Relaxed structures: ZrWN2

In ZrWN2, every W atom was replaced by Ti, Cr or Mo. Each began in the structure of ZrWN2, and the atoms and the lattice relaxed within its symmetry.

ZrTiN2 (P-6m2), spin-polarized, relaxed in PBE (Quantum ESPRESSO):
{"group": "P-6m2", "cell": {"a": 3.028, "c": 5.624}, "sites": [["N", "2i", "2/3", "1/3", 0.2643], ["Ti", "1b", 0, 0, 0.5], ["Zr", "1a", 0, 0, 0]]}

ZrCrN2 (P-6m2), relaxed in PBE (Quantum ESPRESSO):
{"group": "P-6m2", "cell": {"a": 2.905, "c": 5.611}, "sites": [["Cr", "1b", 0, 0, 0.5], ["N", "2i", "2/3", "1/3", 0.2841], ["Zr", "1a", 0, 0, 0]]}

ZrMoN2 (P-6m2), relaxed in PBE (Quantum ESPRESSO):
{"group": "P-6m2", "cell": {"a": 2.966, "c": 5.878}, "sites": [["Mo", "1b", 0, 0, 0.5], ["N", "2i", "2/3", "1/3", 0.2755], ["Zr", "1a", 0, 0, 0]]}

ZrCrN2 (P-6m2), held on the lattice of ZrWN2, relaxed in PBE (Quantum ESPRESSO) (doubtful):
{"group": "P-6m2", "cell": {"a": 2.956, "c": 5.954}, "sites": [["Cr", "1b", 0, 0, 0.5], ["N", "2i", "2/3", "1/3", 0.2894], ["Zr", "1a", 0, 0, 0]]}
